Hf4InB2P (P-6m2)

This crystal was modelled from Nb4InB2P (P-6m2) by replacing Nb by Hf.

Method
r2SCAN: meta-GGA DFT, gave the structure
HSE06: hybrid DFT, relaxed for itself

Computing times, on virtual CPUs of a shared AMD EPYC server
Method | k-points | One run
r2SCAN | 14×14×3 | 85 s on 1 CPU
r2SCAN+D3(BJ)+SOC | 14×14×3 | 2.2 min on 4 CPUs
HSE06 | 11×11×3 | 48 s on 8 CPUs
One run is the wall time to compute the 8-atom cell from scratch, at fixed geometry with those k-points, plus any analysis of its bands, orbitals and charges, which differs between methods.

The formation energy's elemental references include orthorhombic P. The resistivity is only the part that phonons cause in a perfect, ordered crystal, by the Boltzmann equation with harmonic phonons and no thermal expansion. In tests, half of 74 compounds measured 1.1 to 2 times r2SCAN's value, or 1.2 to 2.1 times PBEsol's, in part from their defects. A quarter measured more, carbides often several times as much, and a few about a third less than was computed. Spin-orbit coupling is left out, and can matter with Hf: in tests with Ta, W, Re, Ir and Pt, leaving it out put the resistivity 4 to 36% low. The mean over directions is the inverse of the mean conductivity, and is near a polycrystal's value. HSE06 tends to make a metal's bands too wide and its moments too large, so a GGA is often nearer to measurement.

Structure
{"space_group": "P-6m2 (No. 187)", "abc_angstrom": [3.453, 3.453, 13.637], "angles": [90, 90, 120], "sites": [["B", "2h", 0.3333, 0.6667, 0.2736], ["P", "1b", 0, 0, 0.5], ["Hf", "2i", 0.6667, 0.3333, 0.3722], ["Hf", "2g", 0, 0, 0.1818], ["In", "1e", 0.6667, 0.3333, 0]]}

Properties
Property | r2SCAN | HSE06
Formation energy (eV/atom) | −0.763 | −0.758
Volume per atom (Å³) | 17.61 | 17.70
Resistivity from phonons at 300 K (mean over directions), in μΩ cm | 47.2 | n/a

It has no band gap in r2SCAN, and the states at the Fermi level are mainly Hf d. It has none in HSE06 either.

Stability
At 0 K, r2SCAN finds no imaginary vibration in a supercell of 400 atoms.